Relaxed structures: W2Ru5Ir

In W2Ru5Ir, every Ir atom was replaced by Co, Ni or Cu. Each began in the structure of W2Ru5Ir, and the atoms and the lattice relaxed within its symmetry.

W2Ru5Ir (Amm2), relaxed in PBEsol (our DFT code):
{"group": "Amm2", "cell": {"a": 4.331, "b": 5.453, "c": 9.437}, "sites": [["Ir", "2b", 0.5, 0, 0.1684], ["Ru", "2a", 0, 0, 0.5009], ["Ru", "4d", 0, 0.2492, 0.7522], ["Ru", "4e", 0.5, 0.2492, 0.9167], ["W", "2a", 0, 0, 0.9996], ["W", "2b", 0.5, 0, 0.668]]}

W2Ru5Ir (Amm2), relaxed in optB88-vdW (VASP):
{"group": "Amm2", "cell": {"a": 4.368, "b": 5.511, "c": 9.541}, "sites": [["Ir", "2b", 0.5, 0, 0.1682], ["Ru", "2a", 0, 0, 0.5012], ["Ru", "4d", 0, 0.2484, 0.7524], ["Ru", "4e", 0.5, 0.2486, 0.9167], ["W", "2a", 0, 0, 0.9989], ["W", "2b", 0.5, 0, 0.6682]]}

W2Ru5Ir (Amm2), relaxed in vdW-DF3-opt2 (Quantum ESPRESSO):
{"group": "Amm2", "cell": {"a": 4.352, "b": 5.481, "c": 9.487}, "sites": [["Ir", "2b", 0.5, 0, 0.1684], ["Ru", "2a", 0, 0, 0.501], ["Ru", "4d", 0, 0.249, 0.7523], ["Ru", "4e", 0.5, 0.249, 0.9166], ["W", "2a", 0, 0, 0.9993], ["W", "2b", 0.5, 0, 0.6681]]}

W2Ru5Ir (Amm2), relaxed in r2SCAN+rVV10 (our DFT code):
{"group": "Amm2", "cell": {"a": 4.336, "b": 5.461, "c": 9.452}, "sites": [["Ir", "2b", 0.5, 0, 0.1683], ["Ru", "2a", 0, 0, 0.5011], ["Ru", "4d", 0, 0.249, 0.7521], ["Ru", "4e", 0.5, 0.2487, 0.9168], ["W", "2a", 0, 0, 0.9995], ["W", "2b", 0.5, 0, 0.6681]]}

W2Ru5Ir (Amm2), relaxed in HSE06 (our DFT code):
{"group": "Amm2", "cell": {"a": 4.322, "b": 5.452, "c": 9.421}, "sites": [["Ir", "2b", 0.5, 0, 0.1684], ["Ru", "2a", 0, 0, 0.5009], ["Ru", "4d", 0, 0.2492, 0.7519], ["Ru", "4e", 0.5, 0.2489, 0.9171], ["W", "2a", 0, 0, 0.9991], ["W", "2b", 0.5, 0, 0.6685]]}

W2Ru5Ir (Amm2), relaxed in HSEsol+SOC (our DFT code):
{"group": "Amm2", "cell": {"a": 4.297, "b": 5.423, "c": 9.366}, "sites": [["Ir", "2b", 0.5, 0, 0.1685], ["Ru", "2a", 0, 0, 0.5008], ["Ru", "4d", 0, 0.2492, 0.7518], ["Ru", "4e", 0.5, 0.2489, 0.9172], ["W", "2a", 0, 0, 0.9991], ["W", "2b", 0.5, 0, 0.6681]]}

W2Ru5Co (Amm2), relaxed in HSEsol+SOC (our DFT code):
{"group": "Amm2", "cell": {"a": 4.243, "b": 5.371, "c": 9.247}, "sites": [["Co", "2b", 0.5, 0, 0.1706], ["Ru", "2a", 0, 0, 0.4996], ["Ru", "4d", 0, 0.2434, 0.2481], ["Ru", "4e", 0.5, 0.2471, 0.9169], ["W", "2a", 0, 0, 0.0053], ["W", "2b", 0.5, 0, 0.6693]]}

W2Ru5Ni (Amm2), relaxed in HSEsol+SOC (our DFT code):
{"group": "Amm2", "cell": {"a": 4.245, "b": 5.397, "c": 9.24}, "sites": [["Ni", "2b", 0.5, 0, 0.1699], ["Ru", "2a", 0, 0, 0.5], ["Ru", "4d", 0, 0.2425, 0.2492], ["Ru", "4e", 0.5, 0.2456, 0.9169], ["W", "2a", 0, 0, 0.0035], ["W", "2b", 0.5, 0, 0.669]]}

W2Ru5Cu (Amm2), relaxed in PBEsol (our DFT code):
{"group": "Amm2", "cell": {"a": 4.307, "b": 5.437, "c": 9.325}, "sites": [["Cu", "2b", 0.5, 0, 0.1688], ["Ru", "2a", 0, 0, 0.5002], ["Ru", "4d", 0, 0.2408, 0.2502], ["Ru", "4e", 0.5, 0.2488, 0.9176], ["W", "2a", 0, 0, 0.0001], ["W", "2b", 0.5, 0, 0.67]]}

W2Ru5Cu (Amm2), relaxed in optB88-vdW (VASP):
{"group": "Amm2", "cell": {"a": 4.343, "b": 5.498, "c": 9.421}, "sites": [["Cu", "2b", 0.5, 0, 0.1689], ["Ru", "2a", 0, 0, 0.5003], ["Ru", "4d", 0, 0.2406, 0.2498], ["Ru", "4e", 0.5, 0.2482, 0.9178], ["W", "2a", 0, 0, 0.0002], ["W", "2b", 0.5, 0, 0.6702]]}

W2Ru5Cu (Amm2), relaxed in vdW-DF3-opt2 (Quantum ESPRESSO):
{"group": "Amm2", "cell": {"a": 4.326, "b": 5.465, "c": 9.369}, "sites": [["Cu", "2b", 0.5, 0, 0.1688], ["Ru", "2a", 0, 0, 0.5002], ["Ru", "4d", 0, 0.2408, 0.2501], ["Ru", "4e", 0.5, 0.2488, 0.9177], ["W", "2a", 0, 0, 0.0002], ["W", "2b", 0.5, 0, 0.67]]}

W2Ru5Cu (Amm2), relaxed in r2SCAN+rVV10 (our DFT code):
{"group": "Amm2", "cell": {"a": 4.311, "b": 5.453, "c": 9.328}, "sites": [["Cu", "2b", 0.5, 0, 0.1691], ["Ru", "2a", 0, 0, 0.5002], ["Ru", "4d", 0, 0.2403, 0.2498], ["Ru", "4e", 0.5, 0.2485, 0.9179], ["W", "2a", 0, 0, 0.9998], ["W", "2b", 0.5, 0, 0.6703]]}

W2Ru5Cu (Amm2), relaxed in HSE06 (our DFT code):
{"group": "Amm2", "cell": {"a": 4.299, "b": 5.456, "c": 9.301}, "sites": [["Cu", "2b", 0.5, 0, 0.1697], ["Ru", "2a", 0, 0, 0.5002], ["Ru", "4d", 0, 0.24, 0.25], ["Ru", "4e", 0.5, 0.2475, 0.9178], ["W", "2a", 0, 0, 0.9985], ["W", "2b", 0.5, 0, 0.6707]]}

W2Ru5Cu (Amm2), relaxed in HSEsol+SOC (our DFT code):
{"group": "Amm2", "cell": {"a": 4.274, "b": 5.418, "c": 9.248}, "sites": [["Cu", "2b", 0.5, 0, 0.1696], ["Ru", "2a", 0, 0, 0.5002], ["Ru", "4d", 0, 0.2399, 0.25], ["Ru", "4e", 0.5, 0.2478, 0.9177], ["W", "2a", 0, 0, 0.9991], ["W", "2b", 0.5, 0, 0.6704]]}
